Relaxed structures from a DFT study of interstitial Au in Y2O3 (Ia-3)

They can include metastable forms and reference structures, such as a clean host or a free molecule. Learned potentials proposed many of the starting structures, and made any amorphous part.

A periodic cell (AuO96Y64, charge +5), relaxed in r2SCAN:
161
Lattice="-10.6087 -10.6087 0 -10.6087 0 -10.6087 0 -10.6087 -10.6087" pbc="T T T"
O -12.324 -12.053 -19.932
O -14.627 -14.198 -19.773
O -17.273 -16.911 -19.75
Au -13.261 -13.261 -18.565
Y -12.954 -10.317 -18.538
Y -16.204 -13.288 -18.259
Y -10.569 -7.931 -18.198
O -14.468 -11.895 -17.628
O -17.285 -14.929 -17.383
O -11.894 -12.323 -17.357
O -9.248 -9.611 -17.38
O -16.961 -19.707 -17.3
O -14.855 -17.398 -17.298
O -14.198 -14.469 -17.198
O -19.717 -17.308 -16.95
O -12.08 -9.236 -16.897
Y -13.238 -18.257 -15.878
Y -15.973 -16.006 -15.865
Y -18.59 -13.628 -15.873
Y -7.944 -8.314 -15.916
Y -10.607 -5.306 -15.911
Y -10.561 -10.549 -15.82
Y -13.288 -12.954 -15.622
O -14.424 -19.832 -14.869
O -17.398 -17.294 -14.881
O -9.128 -11.98 -14.871
O -14.446 -9.248 -14.915
O -12.128 -14.558 -14.834
O -16.911 -14.446 -14.552
O -11.65 -17.401 -14.542
O -14.929 -12.08 -14.541
O -9.576 -9.123 -14.532
O -11.646 -6.805 -14.518
O -14.542 -16.956 -14.433
O -19.822 -14.876 -14.412
O -9.238 -14.872 -14.425
O -11.994 -11.667 -14.428
O -6.689 -9.557 -14.419
Y -15.914 -18.585 -13.588
Y -10.574 -13.284 -13.569
Y -2.982 -10.587 -13.3
Y -12.894 -5.344 -13.286
Y -18.208 -15.91 -13.248
Y -12.931 -15.935 -13.222
Y -13.628 -10.569 -13.235
Y -8.284 -10.608 -13.241
Y -5.339 -13.238 -12.953
Y -10.607 -18.545 -12.933
Y -15.929 -13.267 -12.89
Y -10.612 -7.969 -12.904
O -11.98 -20.175 -12.088
O -9.224 -16.965 -12.103
O -14.543 -14.863 -12.108
O -6.675 -11.65 -12.096
O -17.308 -11.646 -12.109
O -11.995 -9.56 -12.119
O -9.227 -6.337 -12.094
O -11.649 -14.43 -11.982
O -20.22 -12.076 -11.969
O -9.565 -12.098 -11.995
O -14.876 -9.108 -12.004
O -4.263 -9.121 -11.979
O -6.356 -6.799 -11.994
O -11.593 -3.833 -11.981
O -12.097 -17.299 -11.652
O -17.423 -14.526 -11.656
O -6.784 -14.542 -11.651
O -14.428 -11.976 -11.671
O -3.785 -11.964 -11.687
O -9.114 -9.224 -11.661
O -12.076 -6.665 -11.607
Y -13.233 -2.959 -10.899
Y -10.515 -5.353 -10.669
Y -7.969 -18.208 -10.605
Y -15.907 -15.908 -10.603
Y -10.614 -15.907 -10.603
Y -13.257 -13.595 -10.601
Y -18.54 -12.894 -10.648
Y -7.995 -12.931 -10.63
Y -15.914 -10.607 -10.61
Y -10.614 -10.614 -10.603
Y -5.316 -10.597 -10.62
Y -13.255 -8.326 -10.625
Y -2.675 -8.264 -10.643
Y -7.937 -7.629 -10.61
O -9.109 -14.543 -9.558
O -12.103 -11.98 -9.564
O -17.413 -9.213 -9.571
O -6.792 -9.238 -9.567
O -14.442 -6.677 -9.625
O -3.821 -6.678 -9.568
O -9.124 -3.919 -9.55
O -6.383 -12.128 -9.253
O -9.56 -17.423 -9.222
O -14.869 -14.419 -9.237
O -16.976 -12.093 -9.241
O -11.659 -9.109 -9.238
O -1.058 -9.124 -9.223
O -9.566 -6.785 -9.238
O -11.98 -14.869 -9.114
O -9.234 -11.649 -9.126
O -14.545 -9.546 -9.124
O -3.949 -9.53 -9.089
O -6.69 -6.348 -9.12
O -9.236 -0.984 -9.138
O -12.053 -4.019 -8.893
Y -10.615 -13.258 -8.29
Y -15.953 -7.982 -8.323
Y -5.326 -7.917 -8.287
Y -10.317 -2.625 -8.263
Y -8.326 -15.929 -7.962
Y -18.195 -10.593 -7.95
Y -12.927 -10.615 -7.953
Y -7.648 -10.574 -7.979
Y -13.567 -5.596 -7.984
Y -2.986 -5.298 -7.96
Y -8.264 -5.339 -7.934
Y -10.587 -7.996 -7.626
Y -5.298 -2.655 -7.623
O -14.542 -11.653 -6.799
O -9.223 -9.565 -6.793
O -11.964 -6.383 -6.823
O -1.367 -6.367 -6.789
O -6.678 -4.264 -6.787
O -9.545 -14.429 -6.671
O -11.653 -12.103 -6.676
O -6.346 -9.128 -6.675
O -4.254 -6.804 -6.674
O -9.53 -3.785 -6.659
O -6.789 -11.994 -6.362
O -6.804 -1.37 -6.355
O -12.091 -9.235 -6.345
O -9.121 -6.675 -6.346
O -3.81 -3.933 -6.348
Y -13.264 -12.927 -5.311
Y -15.908 -10.614 -5.31
Y -10.614 -10.614 -5.309
Y -7.976 -8.284 -5.303
Y -2.658 -7.587 -5.288
Y -10.597 -5.316 -5.293
Y -5.298 -5.299 -5.31
Y -7.917 -2.982 -5.283
Y -5.397 -10.56 -5.244
O -9.098 -11.996 -4.256
O -6.798 -6.689 -4.252
O -1.484 -3.937 -4.241
O -9.557 -9.114 -3.919
O -6.348 -3.815 -3.918
O -4.264 -1.483 -3.93
O -11.979 -11.659 -3.804
O -6.685 -9.577 -3.819
O -3.917 -6.352 -3.794
Y -10.592 -13.255 -3.022
Y -5.301 -7.944 -3.009
Y -8.313 -10.612 -2.665
Y -7.629 -5.306 -2.672
O -3.919 -4.246 -1.485
O -6.336 -6.79 -1.381
O -9.123 -9.228 -1.032
Y -5.352 -5.364 -0.093
Y -10.549 -10.516 -0.048

A periodic cell (AuO48Y32, charge +3), relaxed in r2SCAN:
81
Lattice="0 0 -10.6087 0 10.6087 0 10.6087 0 0" pbc="T T T"
Y 7.965 7.585 -10.587
O 1.478 6.675 -9.565
O 9.163 9.197 -9.6
O 3.782 1.386 -9.55
O 6.769 3.866 -9.546
O 6.355 6.684 -9.268
O 9.556 1.492 -9.241
O 1.012 3.805 -9.214
O 4.186 9.083 -9.242
O 3.883 4.334 -9.127
O 9.222 6.314 -9.102
O 1.324 9.54 -9.144
O 6.612 0.999 -8.743
Y 5.226 2.836 -8.302
Y 10.599 7.899 -8.303
Y 2.809 0.038 -8.074
Y 8.544 10.57 -7.971
Y 2.25 5.297 -7.945
Y 7.635 5.259 -7.936
Y 5.249 7.697 -7.749
Y 10.589 2.669 -7.586
Au 5.546 0.035 -7.317
O 6.878 9.2 -7.316
O 1.361 1.048 -6.781
O 9.197 4.218 -6.757
O 3.868 6.328 -6.754
O 4.235 1.48 -6.706
O 6.306 3.802 -6.656
O 1.027 6.782 -6.665
O 9.607 9.091 -6.653
O 6.778 6.643 -6.358
O 4.195 9.418 -6.365
O 9.12 1.348 -6.308
O 1.469 3.91 -6.325
Y 2.597 2.345 -5.252
Y 7.916 2.94 -5.283
Y 5.305 5.301 -5.259
Y 10.576 5.274 -5.297
Y 2.611 7.549 -5.257
Y 7.995 8.227 -5.312
Y 0.002 10.604 -5.26
Y 5.105 10.518 -4.611
O 9.112 6.677 -4.27
O 1.593 9.259 -4.298
O 6.709 1.298 -4.158
O 3.807 3.938 -4.239
O 1.021 1.507 -3.914
O 9.532 3.792 -3.925
O 4.25 6.822 -3.909
O 6.425 9.014 -3.871
O 6.681 4.248 -3.792
O 1.387 6.351 -3.841
O 9.254 9.537 -3.786
O 3.814 1.201 -3.597
Y 0.002 7.929 -2.99
Y 5.318 2.735 -2.896
Y 8.306 5.298 -2.658
Y 2.217 0.022 -2.58
Y 2.972 5.301 -2.641
Y 7.682 10.57 -2.566
Y 10.591 2.673 -2.31
Y 5.326 7.871 -2.252
O 3.952 9.581 -1.574
O 9.23 1.06 -1.486
O 1.353 4.27 -1.497
O 6.698 6.31 -1.484
O 4.221 3.819 -1.354
O 9.566 6.795 -1.384
O 1.032 9.102 -1.389
O 6.354 1.487 -1.26
O 1.453 1.388 -1.002
O 9.091 3.921 -1.029
O 3.816 6.669 -1.033
O 6.782 9.223 -0.987
Y 5.232 10.574 -0.054
Y 8.001 2.356 -0.006
Y 2.604 3.015 -0.002
Y 5.307 5.271 -0.039
Y 10.597 5.302 0.001
Y 2.613 8.248 -0.026
Y 10.586 10.588 -0.037

A periodic cell (AuO48Y32, charge +1), relaxed in r2SCAN:
81
Lattice="0 0 -10.6087 0 10.6087 0 10.6087 0 0" pbc="T T T"
Y 10.561 0.011 -10.579
Y 7.956 2.327 -10.573
Y 5.271 5.383 -10.566
Y 2.595 8.285 -10.602
Y 5.318 10.52 -10.46
O 3.813 1.359 -9.565
O 6.78 3.954 -9.589
O 1.466 6.669 -9.568
O 9.078 9.242 -9.564
O 1.055 3.796 -9.254
O 6.357 6.846 -9.251
O 9.544 1.524 -9.229
O 4.21 9.089 -9.223
O 6.676 1.051 -9.098
O 3.909 4.265 -9.128
O 9.226 6.36 -9.148
O 1.341 9.572 -9.105
Y 5.287 2.68 -8.317
Y 10.586 7.955 -8.302
Y 2.959 0.01 -7.952
Y 8.306 0.012 -7.959
Y 2.297 5.303 -7.976
Y 7.622 5.326 -7.994
Y 0.017 2.667 -7.626
Y 5.295 7.974 -7.63
O 1.372 1.06 -6.785
O 9.261 4.291 -6.845
O 3.906 6.38 -6.848
O 6.686 9.573 -6.842
O 4.252 1.537 -6.693
O 6.353 3.841 -6.729
O 1.047 6.81 -6.701
O 9.547 9.127 -6.696
O 9.11 1.404 -6.373
O 6.792 6.709 -6.4
O 3.829 9.248 -6.393
O 1.523 3.925 -6.341
Y 5.357 0.036 -5.413
Y 7.997 3.057 -5.368
Y 5.288 5.366 -5.423
Y 10.571 0.013 -5.331
Y 2.636 2.287 -5.298
Y 0.025 5.319 -5.329
Y 2.641 7.659 -5.329
Y 7.95 8.301 -5.332
O 9.145 6.717 -4.303
O 1.378 9.188 -4.298
O 6.815 1.522 -4.242
O 3.929 3.872 -4.223
O 3.593 0.523 -4.108
O 6.828 4.54 -3.989
O 4.244 6.795 -3.964
O 6.352 9.145 -3.969
O 0.973 1.494 -3.916
O 9.586 3.846 -3.942
O 1.379 6.351 -3.833
O 9.203 9.584 -3.825
Y 10.576 7.941 -3.034
Y 5.589 3.204 -2.93
Y 7.639 0.011 -2.692
Y 2.968 5.341 -2.66
Y 8.381 5.384 -2.67
Y 2.053 10.525 -2.63
Au 4.755 0.785 -2.502
Y 10.574 2.672 -2.306
Y 5.286 7.953 -2.347
O 9.177 1.063 -1.476
O 1.378 4.258 -1.507
O 6.664 6.329 -1.523
O 3.823 9.476 -1.474
O 4.287 3.925 -1.361
O 9.57 6.806 -1.384
O 6.279 1.538 -1.331
O 0.935 9.081 -1.349
O 9.082 3.936 -1.056
O 3.779 6.702 -1.064
O 6.775 9.246 -1.072
O 1.421 1.379 -1.022
Y 2.664 2.98 -0.036
Y 10.607 5.298 0
Y 7.959 7.628 -0.024

A periodic cell (AuO48Y32, charge +1), relaxed in r2SCAN:
81
Lattice="0 0 -10.6087 0 10.6087 0 10.6087 0 0" pbc="T T T"
Y 5.342 0.03 -10.591
Y 10.595 0.03 -10.582
Y 7.965 2.329 -10.596
Y 2.675 3.029 -10.596
Y 5.334 5.294 -10.583
Y 8.024 7.607 -10.564
Y 2.668 8.321 -10.585
O 3.831 1.392 -9.575
O 1.515 6.698 -9.593
O 6.811 3.926 -9.54
O 9.127 9.251 -9.543
O 9.553 1.508 -9.215
O 1.048 3.818 -9.243
O 6.381 6.806 -9.23
O 4.284 9.135 -9.242
O 6.69 1.051 -9.108
O 3.947 4.253 -9.113
O 9.257 6.354 -9.11
O 1.396 9.576 -9.115
Y 5.321 2.649 -8.282
Y 0.002 7.981 -8.321
Y 3.011 0.022 -7.964
Y 2.303 5.273 -8.011
Y 7.633 5.308 -7.951
Y 8.297 0.014 -7.938
Y 0.001 2.659 -7.618
Y 5.342 7.973 -7.634
O 3.943 6.33 -6.864
O 1.388 1.062 -6.801
O 9.229 4.249 -6.799
O 0.996 6.752 -6.765
O 6.678 9.582 -6.768
O 4.275 1.482 -6.665
O 6.357 3.821 -6.676
O 9.587 9.132 -6.682
O 1.5 3.939 -6.368
O 6.815 6.694 -6.353
O 3.802 9.21 -6.391
O 9.123 1.384 -6.34
Y 2.614 7.536 -5.558
Y 10.604 0.035 -5.321
Y 2.667 2.345 -5.328
Y 7.953 2.993 -5.306
Y 5.335 5.303 -5.325
Y 10.597 5.292 -5.32
Y 7.977 8.315 -5.311
Y 5.269 10.575 -5.256
O 6.783 1.375 -4.262
O 3.83 3.952 -4.271
O 9.13 6.701 -4.258
O 1.485 9.268 -4.296
O 1.024 1.572 -3.93
O 9.557 3.824 -3.933
O 1.395 6.341 -3.887
O 4.318 6.788 -3.946
O 6.404 9.108 -3.889
O 3.904 1.1 -3.786
O 6.696 4.283 -3.817
O 9.255 9.589 -3.814
Au 3.079 8.382 -3.069
Y 5.324 2.675 -2.996
Y 10.596 7.974 -3.002
Y 7.647 0.039 -2.654
Y 3.017 5.295 -2.655
Y 8.333 5.308 -2.663
Y 2.232 0.264 -2.602
Y 10.578 2.722 -2.289
Y 5.566 7.924 -2.215
O 9.244 1.078 -1.487
O 1.394 4.302 -1.5
O 3.962 9.616 -1.47
O 6.368 1.512 -1.375
O 4.27 3.827 -1.382
O 6.776 6.303 -1.433
O 9.607 6.819 -1.381
O 1.035 9.199 -1.376
O 1.447 1.473 -0.984
O 9.122 3.953 -1.035
O 3.896 6.698 -1.024
O 6.877 9.249 -1.009
Y 0.02 5.324 -0.005

A periodic cell (AuO48Y32, charge +2, atomic moments summing to 0.9 μB), relaxed in r2SCAN:
81
Lattice="0 0 -10.6087 0 10.6087 0 10.6087 0 0" pbc="T T T"
Y 7.985 2.328 -10.605
Y 2.61 3.003 -10.605
Y 10.595 5.296 -10.604
Y 7.965 7.588 -10.587
O 6.784 3.908 -9.564
O 1.488 6.67 -9.565
O 9.173 9.193 -9.597
O 3.788 1.381 -9.549
O 9.592 1.493 -9.243
O 1.022 3.81 -9.213
O 6.343 6.734 -9.242
O 4.209 9.085 -9.242
O 3.892 4.308 -9.129
O 9.226 6.323 -9.101
O 1.355 9.546 -9.123
O 6.686 1.021 -9.032
Y 5.26 2.8 -8.345
Y 0.008 7.909 -8.302
Y 2.878 0.009 -8.012
Y 8.516 10.576 -7.993
Y 2.269 5.293 -7.943
Y 7.625 5.279 -7.935
Y 5.259 7.793 -7.691
Y 10.601 2.663 -7.589
Au 5.656 0.19 -7.234
O 6.904 9.251 -7.174
O 1.369 1.049 -6.777
O 9.197 4.218 -6.766
O 3.889 6.32 -6.77
O 4.219 1.548 -6.68
O 6.318 3.802 -6.679
O 1.029 6.77 -6.669
O 9.631 9.098 -6.664
O 9.122 1.349 -6.326
O 1.468 3.915 -6.324
O 6.783 6.647 -6.339
O 3.924 9.296 -6.299
Y 2.6 2.344 -5.257
Y 7.905 2.929 -5.299
Y 5.297 5.293 -5.276
Y 10.575 5.273 -5.294
Y 2.619 7.569 -5.276
Y 8.004 8.245 -5.31
Y 0.009 10.603 -5.27
Y 5.048 10.45 -4.659
O 9.111 6.67 -4.263
O 1.542 9.236 -4.256
O 6.679 1.278 -4.178
O 3.799 3.938 -4.235
O 1.015 1.501 -3.91
O 9.521 3.784 -3.926
O 4.247 6.811 -3.91
O 6.411 9.005 -3.873
O 6.674 4.232 -3.803
O 1.37 6.342 -3.822
O 9.244 9.54 -3.796
O 3.805 1.172 -3.618
Y 10.603 7.931 -2.983
Y 5.302 2.71 -2.915
Y 8.293 5.288 -2.655
Y 2.215 0.01 -2.58
Y 2.97 5.3 -2.641
Y 7.663 10.573 -2.584
Y 10.586 2.664 -2.307
Y 5.319 7.873 -2.252
O 3.944 9.569 -1.571
O 9.23 1.045 -1.483
O 1.354 4.261 -1.492
O 6.691 6.31 -1.474
O 9.559 6.782 -1.379
O 1.032 9.096 -1.37
O 6.355 1.485 -1.308
O 4.23 3.818 -1.349
O 1.456 1.387 -1.011
O 9.094 3.916 -1.033
O 3.807 6.67 -1.034
O 6.788 9.215 -1.004
Y 5.299 5.295 -0.017
Y 2.627 8.261 -0.01
Y 5.256 10.582 -0.031
Y 10.606 10.592 -0.018

A periodic cell (AuO48Y32, charge +5), relaxed in HSE06:
81
Lattice="0 0 -10.6087 0 10.6087 0 10.6087 0 0" pbc="T T T"
Y 2.659 2.991 -10.607
O 3.814 1.386 -9.569
O 6.766 3.943 -9.621
O 1.486 6.678 -9.546
O 4.195 9.101 -9.256
O 8.853 9.148 -9.31
O 9.547 1.484 -9.233
O 1.049 3.807 -9.23
O 6.656 1.108 -9.102
O 3.932 4.296 -9.149
O 6.603 7.059 -9.148
O 1.361 9.621 -9.146
O 9.149 6.601 -8.851
Y 5.242 2.664 -8.311
Y 0.285 7.973 -8.257
Y 2.988 0.051 -7.967
Y 7.654 5.017 -7.973
Au 7.956 7.956 -7.955
Y 8.258 0.284 -7.938
Y 2.316 5.251 -7.944
Y 5.018 7.938 -7.654
Y 0.061 2.638 -7.6
O 6.763 9.31 -7.06
O 1.372 1.006 -6.763
O 9.256 4.194 -6.81
O 3.943 6.29 -6.766
O 9.311 8.852 -6.763
O 4.254 1.495 -6.682
O 6.365 3.817 -6.678
O 1.109 6.81 -6.656
O 7.059 6.763 -6.601
O 3.817 9.232 -6.365
O 9.147 1.359 -6.291
O 1.49 3.916 -6.343
Y 2.645 2.311 -5.305
Y 7.968 2.986 -5.253
Y 5.237 5.207 -5.253
Y 0.009 5.294 -5.294
Y 5.208 0.049 -5.238
Y 0.05 0.065 -5.207
Y 2.665 7.599 -5.241
Y 7.938 8.257 -5.018
O 6.764 1.371 -4.297
O 3.819 3.915 -4.261
O 1.496 9.229 -4.254
O 9.102 6.656 -4.194
O 1.042 1.483 -3.915
O 9.569 3.812 -3.917
O 4.297 6.763 -3.932
O 6.29 9.146 -3.943
O 3.916 1.041 -3.819
O 6.683 4.254 -3.807
O 1.387 6.343 -3.812
O 9.233 9.546 -3.818
Y 5.306 2.643 -2.992
Y 0.051 7.944 -2.987
Y 7.6 0.061 -2.665
Y 2.992 5.306 -2.659
Y 8.312 5.241 -2.638
Y 2.311 10.605 -2.644
Y 10.606 2.659 -2.312
Y 5.252 7.967 -2.316
O 9.229 1.048 -1.496
O 1.388 4.261 -1.484
O 6.679 6.365 -1.485
O 3.917 9.568 -1.49
O 6.343 1.49 -1.387
O 4.262 3.819 -1.388
O 9.621 6.765 -1.36
O 1.006 9.148 -1.371
O 6.811 9.255 -1.109
O 1.484 1.387 -1.042
O 9.148 3.931 -1.006
O 3.808 6.682 -1.049
Y 7.974 7.654 -0.285
Y 5.253 5.237 -0.096
Y 0.095 5.253 -0.065
Y 2.639 8.311 -0.062
Y 5.295 0.008 -0.009
Y 0.066 0.096 -0.05
Y 7.944 2.315 -0.05

A periodic cell (AuO48Y32, charge +4, net moment 1 μB), relaxed in HSE06:
81
Lattice="0 0 -10.6087 0 10.6087 0 10.6087 0 0" pbc="T T T"
O 3.81 1.38 -9.568
O 6.754 3.897 -9.622
O 1.473 6.69 -9.543
O 6.397 6.828 -9.267
O 4.207 9.106 -9.252
O 8.885 9.144 -9.312
O 9.563 1.488 -9.23
O 1.043 3.821 -9.23
O 6.669 1.077 -9.095
O 3.919 4.277 -9.141
O 1.363 9.615 -9.142
O 9.12 6.583 -8.892
Y 5.25 2.647 -8.317
Y 0.241 7.997 -8.241
Y 2.993 0.036 -7.963
Y 7.614 5.042 -7.995
Au 7.956 7.955 -7.956
Y 8.298 0.26 -7.917
Y 2.311 5.266 -7.949
Y 5.062 7.914 -7.671
Y 0.053 2.656 -7.595
O 6.792 9.328 -7.02
O 1.384 1.025 -6.771
O 9.244 4.225 -6.817
O 3.94 6.295 -6.769
O 4.26 1.481 -6.682
O 6.35 3.814 -6.682
O 1.097 6.805 -6.66
O 7.027 6.767 -6.6
O 9.515 9.083 -6.645
O 3.831 9.221 -6.369
O 9.158 1.405 -6.29
O 1.493 3.922 -6.344
Y 5.231 0.035 -5.252
Y 2.645 2.307 -5.303
Y 7.966 2.999 -5.265
Y 5.25 5.224 -5.261
Y 0.007 5.3 -5.298
Y 2.661 7.602 -5.255
Y 0.041 0.038 -5.241
Y 7.997 8.306 -5.07
O 6.777 1.368 -4.293
O 3.83 3.917 -4.27
O 9.111 6.673 -4.215
O 1.506 9.227 -4.242
O 6.323 9.136 -3.951
O 1.052 1.49 -3.912
O 9.568 3.819 -3.918
O 4.285 6.768 -3.937
O 3.929 1.03 -3.827
O 6.684 4.253 -3.814
O 1.385 6.344 -3.809
O 9.246 9.559 -3.771
Y 5.305 2.643 -2.991
Y 0.044 7.947 -2.974
Y 7.601 0.043 -2.653
Y 2.994 5.298 -2.657
Y 8.311 5.259 -2.651
Y 2.31 0.005 -2.646
Y 10.607 2.659 -2.312
Y 5.259 7.963 -2.329
O 9.229 1.05 -1.489
O 1.375 4.272 -1.477
O 6.666 6.351 -1.532
O 3.919 9.567 -1.494
O 6.345 1.483 -1.385
O 4.251 3.812 -1.392
O 9.589 6.775 -1.352
O 1.018 9.143 -1.366
O 3.797 6.684 -1.061
O 6.802 9.238 -1.088
O 1.473 1.385 -1.033
O 9.135 3.934 -1.01
Y 7.915 7.604 -0.233
Y 0.073 5.267 -0.051
Y 5.262 5.264 -0.062
Y 5.296 0.002 -0.005
Y 0.053 0.077 -0.042
Y 7.946 2.303 -0.038
Y 2.658 2.995 -0.001
Y 2.643 8.309 -0.048

A periodic cell (AuO48Y32, charge +3), relaxed in HSE06:
81
Lattice="0 0 -10.6087 0 10.6087 0 10.6087 0 0" pbc="T T T"
Y 2.639 2.988 -10.604
Y 5.304 10.6 -10.606
O 3.812 1.369 -9.571
O 6.739 3.855 -9.629
O 1.461 6.707 -9.529
O 6.225 6.693 -9.34
O 4.207 9.111 -9.255
O 8.905 9.135 -9.303
O 9.578 1.484 -9.221
O 1.025 3.841 -9.227
O 6.69 1.049 -9.082
O 3.898 4.245 -9.141
O 1.364 9.612 -9.137
O 9.085 6.573 -8.91
Y 5.254 2.625 -8.323
Y 0.208 8.036 -8.192
Y 2.995 0.024 -7.959
Y 7.563 5.068 -8.028
Y 2.307 5.278 -7.952
Au 7.955 7.955 -7.956
Y 8.35 0.234 -7.884
Y 5.096 7.875 -7.719
Y 0.05 2.677 -7.59
O 6.827 9.338 -7
O 1.405 1.057 -6.771
O 9.223 4.253 -6.83
O 3.939 6.299 -6.776
O 4.278 1.461 -6.685
O 6.334 3.818 -6.691
O 1.096 6.799 -6.656
O 7.006 6.775 -6.608
O 9.687 9.217 -6.571
O 3.843 9.204 -6.383
O 9.173 1.447 -6.283
O 1.492 3.933 -6.34
Y 5.256 0.006 -5.274
Y 2.664 2.313 -5.308
Y 7.964 3.015 -5.278
Y 5.265 5.249 -5.269
Y -0.001 5.311 -5.306
Y 2.659 7.614 -5.263
Y 0.059 0.054 -5.233
Y 8.078 8.354 -5.117
O 6.793 1.36 -4.301
O 3.849 3.922 -4.29
O 9.118 6.689 -4.224
O 1.533 9.239 -4.211
O 6.364 9.12 -3.962
O 1.104 1.538 -3.881
O 9.566 3.826 -3.918
O 4.273 6.773 -3.947
O 3.953 1.014 -3.84
O 6.685 4.254 -3.821
O 1.378 6.346 -3.811
O 9.265 9.575 -3.731
Y 5.308 2.635 -3.001
Y 0.047 7.953 -2.959
Y 2.979 5.282 -2.67
Y 8.31 5.272 -2.656
Y 2.325 0.02 -2.634
Y 7.601 0.03 -2.647
Y 10.604 2.667 -2.302
Y 5.257 7.958 -2.345
O 6.646 6.337 -1.571
O 9.227 1.048 -1.482
O 1.351 4.289 -1.463
O 3.926 9.564 -1.492
O 6.346 1.476 -1.384
O 4.199 3.763 -1.422
O 1.03 9.139 -1.356
O 9.549 6.791 -1.341
O 3.771 6.672 -1.091
O 6.794 9.221 -1.079
O 1.456 1.38 -1.014
O 9.119 3.942 -1.002
Y 7.835 7.556 -0.185
Y 5.245 5.247 -0.07
Y 0.039 0.055 -0.034
Y 7.949 2.287 -0.025
Y 0.047 5.295 -0.029
Y 2.645 8.298 -0.04

A periodic cell (AuO48Y32, charge +2, net moment 1 μB), relaxed in HSE06:
81
Lattice="0 0 -10.6087 0 10.6087 0 10.6087 0 0" pbc="T T T"
Y 2.637 2.995 -10.606
Y 5.305 10.604 -10.605
O 3.813 1.373 -9.572
O 6.755 3.871 -9.61
O 1.494 6.698 -9.542
O 9.038 9.196 -9.437
O 6.256 6.72 -9.305
O 9.573 1.508 -9.223
O 1.03 3.834 -9.223
O 4.229 9.116 -9.242
O 6.694 1.047 -9.097
O 3.909 4.249 -9.134
O 1.386 9.599 -9.137
O 9.164 6.454 -9.043
Y 5.265 2.63 -8.321
Y 0.186 8.009 -8.25
Y 2.993 0.025 -7.96
Y 7.564 5.108 -8.003
Y 2.311 5.277 -7.952
Au 7.956 7.956 -7.956
Y 8.348 0.194 -7.909
Y 5.118 7.901 -7.662
Y 0.038 2.672 -7.591
O 6.748 9.457 -6.869
O 1.395 1.053 -6.778
O 9.219 4.255 -6.815
O 3.917 6.312 -6.775
O 4.274 1.467 -6.689
O 6.339 3.794 -6.689
O 1.075 6.795 -6.67
O 9.656 9.19 -6.607
O 6.874 6.715 -6.475
O 3.809 9.213 -6.369
O 9.157 1.431 -6.302
O 1.49 3.929 -6.339
Y 0.04 0.04 -5.253
Y 2.667 2.308 -5.306
Y 7.961 3.006 -5.278
Y 5.293 5.278 -5.288
Y 10.607 5.307 -5.307
Y 2.649 7.607 -5.269
Y 5.282 10.605 -5.297
Y 8.02 8.342 -5.128
O 6.794 1.363 -4.288
O 3.841 3.927 -4.287
O 9.118 6.688 -4.237
O 1.515 9.237 -4.226
O 1.086 1.525 -3.892
O 9.57 3.819 -3.92
O 4.271 6.782 -3.942
O 6.349 9.125 -3.928
O 3.945 1.019 -3.835
O 6.688 4.257 -3.82
O 1.376 6.344 -3.814
O 9.249 9.571 -3.75
Y 5.304 2.64 -3.01
Y 0.039 7.954 -2.973
Y 2.988 5.288 -2.665
Y 8.314 5.274 -2.66
Y 2.317 0.014 -2.637
Y 7.598 0.028 -2.643
Y -0.001 2.662 -2.293
Y 5.264 7.956 -2.33
O 6.663 6.339 -1.552
O 9.225 1.045 -1.483
O 1.358 4.283 -1.469
O 3.927 9.567 -1.488
O 6.343 1.483 -1.383
O 4.218 3.776 -1.411
O 9.563 6.785 -1.375
O 1.032 9.129 -1.361
O 3.788 6.675 -1.077
O 6.794 9.223 -1.066
O 1.462 1.375 -1.016
O 9.118 3.939 -1.015
Y 7.892 7.569 -0.175
Y 5.262 5.262 -0.051
Y 0.011 0.023 -0.015
Y 7.951 2.297 -0.025
Y 0.022 5.305 -0.006
Y 2.655 8.304 -0.034

A periodic cell (AuO48Y32, charge +1), relaxed in HSE06:
81
Lattice="0 0 -10.6087 0 10.6087 0 10.6087 0 0" pbc="T T T"
Y 2.62 3 -10.606
Y 10.595 5.294 -10.607
Y 7.963 7.585 -10.585
Y 2.645 8.287 -10.607
O 3.812 1.385 -9.552
O 6.79 3.934 -9.579
O 1.494 6.678 -9.567
O 9.182 9.19 -9.601
O 6.746 1.038 -9.177
O 9.615 1.49 -9.245
O 1.03 3.813 -9.214
O 6.33 6.765 -9.222
O 4.235 9.097 -9.227
O 3.892 4.301 -9.141
O 9.227 6.329 -9.103
O 1.39 9.561 -9.109
Y 5.283 2.787 -8.395
Y 0.023 7.92 -8.309
Y 2.957 10.599 -7.953
Y 8.492 10.585 -8.021
Y 2.27 5.29 -7.948
Y 7.611 5.297 -7.934
Y 10.606 2.653 -7.59
Y 5.262 7.871 -7.631
Au 5.785 0.384 -7.054
O 6.897 9.33 -7.062
O 1.388 1.046 -6.77
O 9.188 4.212 -6.775
O 3.895 6.31 -6.779
O 4.211 1.619 -6.681
O 6.321 3.817 -6.7
O 1.014 6.748 -6.68
O 9.646 9.104 -6.682
O 9.132 1.347 -6.339
O 1.458 3.914 -6.329
O 6.777 6.661 -6.329
O 3.781 9.201 -6.26
Y 2.599 2.347 -5.259
Y 7.885 2.91 -5.315
Y 5.293 5.292 -5.287
Y 10.56 5.264 -5.297
Y 2.6 7.546 -5.287
Y 8.005 8.265 -5.319
Y 0.016 10.593 -5.284
Y 4.97 10.341 -4.685
O 9.108 6.664 -4.26
O 6.654 1.257 -4.189
O 3.792 3.94 -4.235
O 1.511 9.215 -4.227
O 1.004 1.488 -3.906
O 9.508 3.769 -3.932
O 4.243 6.806 -3.905
O 6.402 8.986 -3.868
O 6.669 4.218 -3.817
O 1.347 6.313 -3.804
O 9.236 9.539 -3.812
O 3.788 1.141 -3.651
Y 10.598 7.925 -2.985
Y 5.294 2.677 -2.947
Y 8.29 5.275 -2.658
Y 2.203 0.001 -2.58
Y 2.975 5.298 -2.637
Y 7.642 10.576 -2.61
Y 10.578 2.659 -2.304
Y 5.317 7.871 -2.238
O 3.941 9.563 -1.567
O 9.229 1.031 -1.486
O 1.362 4.25 -1.484
O 6.69 6.306 -1.467
O 6.351 1.478 -1.361
O 4.239 3.818 -1.355
O 9.55 6.775 -1.379
O 1.03 9.094 -1.357
O 1.456 1.385 -1.016
O 9.112 3.921 -1.047
O 3.807 6.675 -1.027
O 6.792 9.204 -1.016
Y 7.968 2.301 -0.009
Y 5.295 5.307 -0.006
Y 0.012 10.597 -0.003
Y 5.301 10.601 -0.004
